Ni2PF (R-3m)

Ni2PF was built from Co2PF (R-3m; itself made from MnO by substitution) by replacing Co by Ni.

How was it computed?
Structure relaxed by PBEsol in the program VASP.

Computing times, on virtual CPUs of a shared server
Method | k-points | One run
PBEsol (VASP) | 15×15×15 | 3 min on 4 CPUs
One run is the wall time to compute the 4-atom cell from scratch, at fixed geometry with those k-points, plus any analysis of its bands, orbitals and charges, which differs between methods.

A machine-learned potential finds that this structure, once disturbed, distorts and gains at least 52 meV per atom. The density of states is a broadened average over interpolated bands, and can be 20% or more from the value at the Fermi level itself. The properties listed below are for a state with no moment on Ni. The formation energy's elemental references include orthorhombic P. The Fermi velocity is from interpolated bands, which at times puts it 10 to 20% too low.

Where are the atoms?
The crystal is trigonal (R-3m). Its primitive cell in POSCAR format:
Ni2PF
1.0
-2.8232 0 0
1.4116 -2.445 0
1.4116 0.815 6.2326
F P Ni
1 1 2
Direct
0 0 0
0 0.5 0.5
0.4925 0.2462 0.7387
0.5075 0.7538 0.2613

What does the calculation predict?
Property | PBEsol
Formation energy (eV/atom) | −0.705
Volume per atom (Å³) | 10.76
Density of states at E_F (states/eV per atom) | 0.37
Mean Fermi velocity (10⁵ m/s) | 2.4

It has no band gap in PBEsol, and the states at the Fermi level are mainly Ni d. The machine-learned potential SevenNet-0 has no result, as it relaxes the parent to another structure.